Monoclinic ZrWN2O2 from first principles

The starting structure is that of TaNO (C2/m), with Ta replaced by equal parts of Zr and W in one ordered arrangement.

We optimised the atoms and lattice with plane-wave PBEsol in VASP, keeping the symmetry. We then ran the hybrid HSE06@PBE (GPAW) on the result. For comparison we relaxed it with the machine-learned potential MACE-MPA-0+D3(BJ).

Computing times, on virtual CPUs of a shared server
Method | k-points | One run
PBEsol (VASP) | 6×6×4 | not given
HSE06@PBE (GPAW) | 4×4×2 | 11 min on 4 CPUs
MACE-MPA-0+D3(BJ) | n/a | under 1 s on 1 CPU
One run is the wall time to compute the 12-atom cell from scratch, at fixed geometry with those k-points, plus any analysis of its bands, orbitals and charges, which differs between methods.

Spin-orbit coupling is left out of the properties listed below, though the crystal holds W. In PBEsol, the valence edge lies off the points of symmetry and was only roughly located, which at times puts the hole mass 10% or more off.

data_ZrWN2O2
_symmetry_space_group_name_H-M 'C2/m'
_symmetry_Int_Tables_number 12
_cell_length_a 13.2
_cell_length_b 3.891
_cell_length_c 6.781
_cell_angle_alpha 90
_cell_angle_beta 107.05
_cell_angle_gamma 90
loop_
_atom_site_label
_atom_site_fract_x
_atom_site_fract_y
_atom_site_fract_z
N1 0.7457 0 0.1457
N2 0.4515 0 0.1401
O1 0.3593 0 0.5186
O2 0.1189 0 0.1941
Zr1 0.305 0 0.1974
W1 0.598 0 0.1997

Zr has 4 N at 2.08 to 2.22 and 2 O at 2.08 to 2.45 Å; W has 3 N at 1.86 to 2.20 and 3 O at 1.83 to 1.97 Å.

Property | Method and value
Band gap (eV) | PBEsol gives 1.11, HSE06@PBE gives 2.39
Formation energy (eV/atom) | PBEsol gives −1.753
Volume per atom (Å³) | PBEsol gives 13.87, MACE-MPA-0+D3(BJ) gives 14.35
Harmonic-mean electron mass (m_e) | PBEsol gives 0.617
Harmonic-mean hole mass (m_e) | PBEsol gives 1.77

In PBEsol the gap is indirect; the valence edge is mainly N p; the conduction edge is mainly W d and Zr d.

At 0 K, MACE-MPA-0+D3(BJ) finds it unstable, with imaginary vibration at the zone centre (down to 55i cm⁻¹).